Relaxed structures: MoSe2

In MoSe2, one Mo atom in 8 was replaced by Ge or Y. All runs used one cell of 24 atoms, in which the atoms and the lattice relaxed.

Ge substituting for Mo in MoSe2 (P63/mmc), 1 in 8, spin-polarized, relaxed in rVV10:
{"group": "P-6m2", "cell": {"a": 6.853, "c": 12.925}, "sites": [["Ge", "1a", 0, 0, 0], ["Mo", "1f", "2/3", "1/3", 0.5], ["Mo", "3j", 0.0074, 0.5037, 0], ["Mo", "3k", 0.1668, 0.3335, 0.5], ["Se", "2g", 0, 0, 0.3714], ["Se", "2i", "2/3", "1/3", 0.1261], ["Se", "6n", 0.1719, 0.3438, 0.13], ["Se", "6n", 0.5, 0, 0.3713]]}

Ge substituting for Mo in MoSe2 (P63/mmc), 1 in 8, spin-polarized, relaxed in r2SCAN+D3(BJ)-ATM:
{"group": "P-6m2", "cell": {"a": 6.742, "c": 12.96}, "sites": [["Ge", "1a", 0, 0, 0], ["Mo", "1f", "2/3", "1/3", 0.5], ["Mo", "3j", 0.0065, 0.5033, 0], ["Mo", "3k", 0.1667, 0.3335, 0.5], ["Se", "2g", 0, 0, 0.374], ["Se", "2i", "2/3", "1/3", 0.1239], ["Se", "6n", 0, 0.5, 0.3739], ["Se", "6n", 0.1703, 0.3405, 0.1264]]}

Y substituting for Mo in MoSe2 (P63/mmc), 1 in 8, spin-polarized, relaxed in r2SCAN+D3(BJ):
{"group": "P-6m2", "cell": {"a": 6.768, "c": 12.941}, "sites": [["Mo", "1f", "2/3", "1/3", 0.5], ["Mo", "3j", 0.0144, 0.5072, 0], ["Mo", "3k", 0.1667, 0.3334, 0.5], ["Se", "2g", 0, 0, 0.3742], ["Se", "2i", "2/3", "1/3", 0.1215], ["Se", "6n", 0.1773, 0.3546, 0.1344], ["Se", "6n", 0.5001, 0.0003, 0.3743], ["Y", "1a", 0, 0, 0]]}

Y substituting for Mo in MoSe2 (P63/mmc), 1 in 8, spin-polarized, relaxed in rVV10:
{"group": "P-6m2", "cell": {"a": 6.873, "c": 13.037}, "sites": [["Mo", "1f", "2/3", "1/3", 0.5], ["Mo", "3j", 0.0142, 0.5071, 0], ["Mo", "3k", 0.1667, 0.3334, 0.5], ["Se", "2g", 0, 0, 0.3727], ["Se", "2i", "2/3", "1/3", 0.1229], ["Se", "6n", 0.1768, 0.3537, 0.1358], ["Se", "6n", 0.5002, 0.0004, 0.3727], ["Y", "1a", 0, 0, 0]]}

Y substituting for Mo in MoSe2 (P63/mmc), 1 in 8, spin-polarized, relaxed in r2SCAN+D3(BJ)-ATM:
{"group": "P-6m2", "cell": {"a": 6.778, "c": 13.069}, "sites": [["Mo", "1f", "2/3", "1/3", 0.5], ["Mo", "3j", 0.0147, 0.5073, 0], ["Mo", "3k", 0.1667, 0.3334, 0.5], ["Se", "2g", 0, 0, 0.3755], ["Se", "2i", "2/3", "1/3", 0.1203], ["Se", "6n", 0.1774, 0.3548, 0.1332], ["Se", "6n", 0.5001, 0.0002, 0.3755], ["Y", "1a", 0, 0, 0]]}
